Computed properties of InTaC2 (P63mc)

InTaC2 was built from InVC2 (P63mc; itself made from SiC by substitution) by replacing V by Ta.

PBEsol: plane-wave DFT (VASP), gave the structure
HSE06: hybrid DFT (VASP), at the PBEsol geometry
PET-OMAD-S: machine-learned potential, relaxed for itself
r2SCAN: meta-GGA DFT (GPAW), at the PBEsol geometry

Computing times, on virtual CPUs of a shared server
Method | k-points | One run
PBEsol (VASP) | 8×8×2 | not given
r2SCAN (GPAW) | 8×8×2 | 2.1 min on 2 CPUs
HSE06 (VASP) | 5×5×1 | not given
PET-OMAD-S | n/a | under 1 s on 1 CPU
One run is the wall time to compute the 8-atom cell from scratch, at fixed geometry with those k-points, plus any analysis of its bands, orbitals and charges, which differs between methods.

The HSE06 k-mesh misses a band edge, which was reached by a step of 0.37 eV along the PBEsol bands. The formation energy's elemental references include diamond-cubic C.

The crystal is hexagonal, P63mc (No. 186), with a = 3.561 Å, c = 10.979 Å. Its sites are C 2b (1/3, 2/3, 0.2339), 2a (0, 0, 0.0103); Ta 2a (0, 0, 0.1885); In 2b (1/3, 2/3, 0.4433). Ta has 4 C at 1.96 to 2.12 Å; In has 4 C at 2.18 to 2.30 Å.

Property | Method and value
Band gap (eV) | PBEsol gives 0.75, HSE06 gives 1.38, r2SCAN gives 0.90
Formation energy (eV/atom) | PBEsol gives 0.495, PET-OMAD-S gives 0.509
Volume per atom (Å³) | PBEsol gives 15.07, PET-OMAD-S gives 15.07
Bulk modulus (GPa) | PET-OMAD-S gives 148
Harmonic-mean electron mass (m_e) | PBEsol gives 0.534
Harmonic-mean hole mass (m_e) | PBEsol gives 1.06
Highest TO phonon at Γ (cm⁻¹) | PBEsol gives 827, PET-OMAD-S gives 817

In PBEsol the gap is indirect; the valence edge is mainly C p and Ta d; the conduction edge is mainly Ta d.

At 0 K, PBEsol finds no imaginary vibration at the zone centre. In PBEsol it is unstable against its elements.